Li3GaAs2Mo2O14 (P-1)

This crystal was modelled from Li3AlAs2Mo2O14 (P-1) by replacing Al by Ga.

PBE: plane-wave DFT (VASP), gave the structure
r2SCAN0: hybrid DFT (VASP), at the PBE geometry
MACE-MPA-0: machine-learned potential, relaxed for itself
r2SCAN: meta-GGA DFT (VASP), relaxed for itself

Computing times, on virtual CPUs of a shared server
Method | k-points | One run
PBE (VASP) | 4×4×2 | 4.8 min on 2 CPUs
r2SCAN (VASP) | 4×4×2 | 3.3 min on 6 CPUs
r2SCAN0 (VASP) | 2×2×1 | 7 min on 2 CPUs
MACE-MPA-0 | n/a | 1.3 s on 1 CPU
One run is the wall time to compute the 22-atom cell from scratch, at fixed geometry with those k-points, plus any analysis of its bands, orbitals and charges, which differs between methods.

Band gap (eV): PBE gives 2.85, r2SCAN0 gives 5.42, r2SCAN gives 3.34
Formation energy (eV/atom): PBE gives −1.809, r2SCAN gives −1.999
Volume per atom (Å³): PBE gives 11.85, MACE-MPA-0 gives 11.97, r2SCAN gives 11.33
Bulk modulus (GPa): MACE-MPA-0 gives 71
Harmonic-mean electron mass (m_e): PBE gives 2.513

In PBE the gap is direct; the valence edge is mainly O p; the conduction edge is mainly Mo d and O p.

At 0 K, MACE-MPA-0 finds no imaginary vibration in a supercell of 44 atoms.

The crystal is triclinic, P-1 (No. 2), with a = 5.289 Å, b = 5.509 Å, c = 9.716 Å, α = 96.9°, β = 102.1°, γ = 106.4°. Its sites are Li 2i (0.177, 0.375, 0.810), 1g (0, 1/2, 1/2); O 2i (0.445, 0.304, 0.113), 2i (0.883, 0.203, 0.040), 2i (0.675, 0.162, 0.465), 2i (0.439, 0.139, 0.817), 2i (0.163, 0.508, 0.293), 2i (0.137, 0.980, 0.268), 2i (0.277, 0.329, 0.589); Ga 1d (1/2, 0, 0); As 2i (0.159, 0.230, 0.178); Mo 2i (0.500, 0.162, 0.644). Ga has 6 O at 1.95 to 2.02 Å; Mo has 6 O at 1.73 to 2.31 Å; As has 4 O at 1.71 to 1.77 Å.